Y2CoNi3Si2Ge2 (I212121)

Y2CoNi3Si2Ge2 was derived from Y2CoNi3Ge4 (P-4m2) by replacing 50% of the Ge by Si in an ordered pattern.

Method
r2SCAN: meta-GGA DFT (VASP), gave the structure
PBEsol: plane-wave DFT (VASP), relaxed for itself
PET-OMat-S: machine-learned potential, relaxed for itself

Computing times, on virtual CPUs of a shared Intel Xeon server
Method | k-points | One run
r2SCAN (VASP) | 6×6×6 | not given
PBEsol (VASP) | 6×6×6 | not given
PET-OMat-S | n/a | under 1 s on 1 CPU
PBEsol+DMFT (w2dynamics) | 6×6×6 | 18 min on 16 CPUs
One run is the wall time to compute the 20-atom cell from scratch, at fixed geometry with those k-points, plus any analysis of its bands, orbitals and charges, which differs between methods. DMFT's k-points and times are for primitive cells, which can have fewer atoms, and one run covers its bands and all the iterations of its loop.

r2SCAN tends to overstate a metal's moments. The spins were started parallel, and another order may lie lower.

Structure
The crystal is orthorhombic (I212121). Its primitive cell in POSCAR format:
Y2CoNi3Si2Ge2
1.0
-3.9916 3.9916 0
-3.9879 -3.9879 0
3.9897 -0.0018 9.5402
Co Ni Si Ge Y
2 6 4 4 4
Direct
0.9924 0 0
0.5076 0.5 0
0.9917 0.5 0
0.5083 0 0
0.566 0.066 0.6319
0.0607 0.5607 0.6215
0.934 0.934 0.3681
0.4393 0.4393 0.3785
0.25 0.7547 0.5
0.75 0.2453 0.5
0.6868 0.1868 0.8735
0.8132 0.8132 0.1265
0.25 0.2442 0.5
0.75 0.7558 0.5
0.1852 0.6852 0.8703
0.3148 0.3148 0.1297
0.3742 0.8742 0.2484
0.8748 0.3748 0.2495
0.1258 0.1258 0.7516
0.6252 0.6252 0.7505

Properties
Method | Formation energy (eV/atom) | Spin moment per atom (μB) | Volume per atom (Å³) | Bulk modulus (GPa)
r2SCAN | −0.771 | 0.11 | 15.19 | n/a
PBEsol | −0.816 | 0.05 | 14.85 | n/a
PET-OMat-S | −0.742 | n/a | 15.37 | 129

It has no band gap in r2SCAN. Dynamical mean-field theory (PBEsol+DMFT in w2dynamics; U = 7.3 eV and J = 0.88 eV on Co d; U = 8.5 eV and J = 0.93 eV on Ni d) describes the paramagnet at 600 K. Such results depend on U and J. The paramagnet is a Fermi liquid. It has a mass enhancement of 1.4 and no large unscreened d moment.

Stability
At 0 K, PET-OMat-S finds no imaginary vibration in a supercell of 80 atoms. Its r2SCAN energy of mixing from Y2CoNi3Ge4 and Y2CoNi3Si4 in the P-4m2 structure is +5 meV/atom.